Relaxed structures: Bi2SSeTe

Sheets with different numbers of (0001) layers were taken from layered Bi2SSeTe, stacked as in the bulk. Each sheet stands free in vacuum, and its atoms and in-plane lattice relaxed.

Bi2SSeTe (R3m), relaxed in PBE+D3(BJ) (Quantum ESPRESSO):
{"group": "R3m", "cell": {"a": 4.167, "c": 28.546}, "sites": [["Bi", "3a", 0, 0, 0.3964], ["Bi", "3a", 0, 0, 0.6065], ["S", "3a", 0, 0, 0.0028], ["Se", "3a", 0, 0, 0.7849], ["Te", "3a", 0, 0, 0.2095]]}

A sheet of Bi2SSeTe (R3m), 1 layer, relaxed in PBE+D3(BJ) (Quantum ESPRESSO):
5
Lattice="4.144 0 0 -2.072 3.5888 0 0 0 19.9179" pbc="T T F"
Se 2.072 1.196 6.476
Bi 0 2.393 8.042
S 0 0 9.832
Bi 2.072 1.196 11.6
Te 0 2.393 13.442

A sheet of Bi2SSeTe (R3m), 2 layers, relaxed in PBE+D3(BJ) (Quantum ESPRESSO):
10
Lattice="4.1565 0 0 -2.0782 3.5996 0 0 0 29.4829" pbc="T T F"
Se 2.078 1.2 6.468
Bi 0 2.4 8.026
S 0 0 9.809
Bi 2.078 1.2 11.571
Te 0 2.4 13.408
Se 0 0 16.073
Bi 2.078 1.2 17.644
S 0 2.4 19.415
Bi 0 0 21.18
Te 2.078 1.2 23.014

A sheet of Bi2SSeTe (R3m), 3 layers, relaxed in PBE+D3(BJ) (Quantum ESPRESSO):
15
Lattice="4.1562 0 0 -2.0781 3.5994 0 0 0 39.0478" pbc="T T F"
Se 2.078 1.2 6.465
Bi 0 2.4 8.024
S 0 0 9.807
Bi 2.078 1.2 11.571
Te 0 2.4 13.406
Se 0 0 16.057
Bi 2.078 1.2 17.628
S 0 2.4 19.393
Bi 0 0 21.161
Te 2.078 1.2 22.993
Se 0 2.4 25.639
Bi 0 0 27.21
S 2.078 1.2 28.976
Bi 0 2.4 30.743
Te 0 0 32.576
